Relaxed structures: ZnS

Biaxial strain was applied to ZnS in the (0001) plane. Positive strain is tensile. The atoms and the rest of the lattice relaxed, so that the only stress is the imposed one.

ZnS (P63mc), +0.5% biaxial strain in the (0001) plane, relaxed in PBEsol (VASP):
{"group": "P6_3mc", "cell": {"a": 3.806, "c": 30.863}, "sites": [["S", "2a", 0, 0, 0.0752], ["S", "2a", 0, 0, 0.375], ["S", "2b", "1/3", "2/3", 0.1751], ["S", "2b", "1/3", "2/3", 0.4753], ["S", "2b", "1/3", "2/3", 0.7751], ["Zn", "2a", 0, 0, 0.2998], ["Zn", "2a", 0, 0, 0.5], ["Zn", "2b", "1/3", "2/3", 0.0999], ["Zn", "2b", "1/3", "2/3", 0.3999], ["Zn", "2b", "1/3", "2/3", 0.6998]]}

ZnS (P63mc), +1.5% biaxial strain in the (0001) plane, relaxed in PBEsol (VASP):
{"group": "P6_3mc", "cell": {"a": 3.844, "c": 30.664}, "sites": [["S", "2a", 0, 0, 0.0755], ["S", "2a", 0, 0, 0.3753], ["S", "2b", "1/3", "2/3", 0.1754], ["S", "2b", "1/3", "2/3", 0.4756], ["S", "2b", "1/3", "2/3", 0.7754], ["Zn", "2a", 0, 0, 0.2995], ["Zn", "2a", 0, 0, 0.4997], ["Zn", "2b", "1/3", "2/3", 0.0996], ["Zn", "2b", "1/3", "2/3", 0.3996], ["Zn", "2b", "1/3", "2/3", 0.6995]]}
